Relaxed structures: PtS2

Shear strain was applied to PtS2 between [11-20] and [0001]. The strain is the decrease of the right angle between them, in hundredths of a radian. Only the atoms relaxed in the strained cells.

PtS2 (P-3m1), +2.25% shear strain between [11-20] and [0001], relaxed in HSE06+D3 (VASP):
{"group": "P-1", "cell": {"a": 3.534, "b": 3.534, "c": 5.12, "alpha": 90.65, "beta": 90.65, "gamma": 120.0}, "sites": [["Pt", "1a", 0, 0, 0], ["S", "2i", 0.3404, 0.6736, 0.2357]]}

PtS2 (P-3m1), +2.25% shear strain between [11-20] and [0001], relaxed in rVV10 (our DFT code):
{"group": "P-1", "cell": {"a": 3.625, "b": 3.625, "c": 5.035, "alpha": 90.64, "beta": 90.64, "gamma": 120.0}, "sites": [["Pt", "1a", 0, 0, 0], ["S", "2i", 0.34, 0.6733, 0.2466]]}

PtS2 (P-3m1), +2.25% shear strain between [11-20] and [0001], relaxed in r2SCAN+D3(BJ) (our DFT code):
{"group": "P-1", "cell": {"a": 3.552, "b": 3.552, "c": 5.09, "alpha": 90.64, "beta": 90.64, "gamma": 120.0}, "sites": [["Pt", "1a", 0, 0, 0], ["S", "2i", 0.3403, 0.6735, 0.2402]]}

PtS2 (P-3m1), +2.25% shear strain between [11-20] and [0001], relaxed in optB88-vdW (CP2K):
{"group": "P-1", "cell": {"a": 3.598, "b": 3.598, "c": 5.123, "alpha": 90.64, "beta": 90.64, "gamma": 120.0}, "sites": [["Pt", "1a", 0, 0, 0], ["S", "2i", 0.3403, 0.6735, 0.2432]]}

PtS2 (P-3m1), +4.5% shear strain between [11-20] and [0001], relaxed in HSE06+D3 (VASP):
{"group": "P-1", "cell": {"a": 3.535, "b": 3.535, "c": 5.121, "alpha": 91.29, "beta": 91.29, "gamma": 119.99}, "sites": [["Pt", "1a", 0, 0, 0], ["S", "2i", 0.3475, 0.6806, 0.2356]]}

PtS2 (P-3m1), +4.5% shear strain between [11-20] and [0001], relaxed in rVV10 (our DFT code):
{"group": "P-1", "cell": {"a": 3.626, "b": 3.626, "c": 5.036, "alpha": 91.29, "beta": 91.29, "gamma": 119.99}, "sites": [["Pt", "1a", 0, 0, 0], ["S", "2i", 0.3468, 0.6798, 0.2464]]}

PtS2 (P-3m1), +4.5% shear strain between [11-20] and [0001], relaxed in r2SCAN+D3(BJ) (our DFT code):
{"group": "P-1", "cell": {"a": 3.552, "b": 3.552, "c": 5.091, "alpha": 91.29, "beta": 91.29, "gamma": 119.99}, "sites": [["Pt", "1a", 0, 0, 0], ["S", "2i", 0.3473, 0.6803, 0.2401]]}

PtS2 (P-3m1), +4.5% shear strain between [11-20] and [0001], relaxed in optB88-vdW (CP2K):
{"group": "P-1", "cell": {"a": 3.598, "b": 3.598, "c": 5.123, "alpha": 91.29, "beta": 91.29, "gamma": 119.99}, "sites": [["Pt", "1a", 0, 0, 0], ["S", "2i", 0.3473, 0.6803, 0.2431]]}

PtS2 (P-3m1), +6.75% shear strain between [11-20] and [0001], relaxed in HSE06+D3 (VASP):
{"group": "P-1", "cell": {"a": 3.535, "b": 3.535, "c": 5.122, "alpha": 91.93, "beta": 91.93, "gamma": 119.97}, "sites": [["Pt", "1a", 0, 0, 0], ["S", "2i", 0.3547, 0.6874, 0.2355]]}

PtS2 (P-3m1), +6.75% shear strain between [11-20] and [0001], relaxed in rVV10 (our DFT code):
{"group": "P-1", "cell": {"a": 3.626, "b": 3.626, "c": 5.037, "alpha": 91.93, "beta": 91.93, "gamma": 119.97}, "sites": [["Pt", "1a", 0, 0, 0], ["S", "2i", 0.3537, 0.6863, 0.2462]]}

PtS2 (P-3m1), +6.75% shear strain between [11-20] and [0001], relaxed in r2SCAN+D3(BJ) (our DFT code):
{"group": "P-1", "cell": {"a": 3.552, "b": 3.552, "c": 5.092, "alpha": 91.93, "beta": 91.93, "gamma": 119.97}, "sites": [["Pt", "1a", 0, 0, 0], ["S", "2i", 0.3543, 0.687, 0.24]]}

PtS2 (P-3m1), +6.75% shear strain between [11-20] and [0001], relaxed in optB88-vdW (CP2K):
{"group": "P-1", "cell": {"a": 3.598, "b": 3.598, "c": 5.125, "alpha": 91.93, "beta": 91.93, "gamma": 119.97}, "sites": [["Pt", "1a", 0, 0, 0], ["S", "2i", 0.3543, 0.687, 0.243]]}
